Trigonal Pt2CoNiSi8 from first principles

This crystal was built from Ru2CoNiSi8 (R3m; itself made from CoSi2 by substitution) by replacing Ru by Pt.

The geometry is from PBE (VASP, 500 eV cutoff) under symmetry constraints. Single-point runs followed with r2SCAN (VASP). Values from the machine-learned potential SevenNet-l3i5 follow a separate relaxation.

Computing times, on virtual CPUs of a shared server
Method | k-points | One run
PBE (VASP) | 9×9×9 | 2.4 min on 8 CPUs
r2SCAN (VASP) | 9×9×9 | 5.2 min on 12 CPUs
SevenNet-l3i5 | n/a | 1.1 s on 1 CPU
One run is the wall time to compute the 12-atom cell from scratch, at fixed geometry with those k-points, plus any analysis of its bands, orbitals and charges, which differs between methods.

The density of states is a broadened average over interpolated bands, and can be 20% or more from the value at the Fermi level itself. The properties listed below are for a state with no moment on Co or Ni.

Method | Formation energy (eV/atom) | Volume per atom (Å³) | Bulk modulus (GPa) | Density of states within 0.4 eV of E_F (states/eV per atom)
PBE | −0.414 | 14.72 | n/a | 0.23
SevenNet-l3i5 | −0.448 | 14.47 | 156 | n/a
r2SCAN | n/a | n/a | n/a | 0.19

It has no band gap in PBE.

At 0 K, SevenNet-l3i5 finds no imaginary vibration in a supercell of 48 atoms.

The crystal is trigonal (R3m). Its primitive cell in POSCAR format:
Pt2CoNiSi8
1.0
1.9759 3.4223 0
-1.9759 3.4223 0
0 -2.2816 13.06
Si Co Ni Pt
8 1 1 2
Direct
0.9367 0.9367 0.8101
0.3107 0.3107 0.932
0.1946 0.1946 0.5837
0.5683 0.5683 0.7049
0.438 0.438 0.3139
0.8127 0.8127 0.4381
0.6824 0.6824 0.0471
0.0568 0.0568 0.1704
0.2524 0.2524 0.7571
0.9978 0.9978 0.9933
0.5019 0.5019 0.5058
0.7479 0.7479 0.2437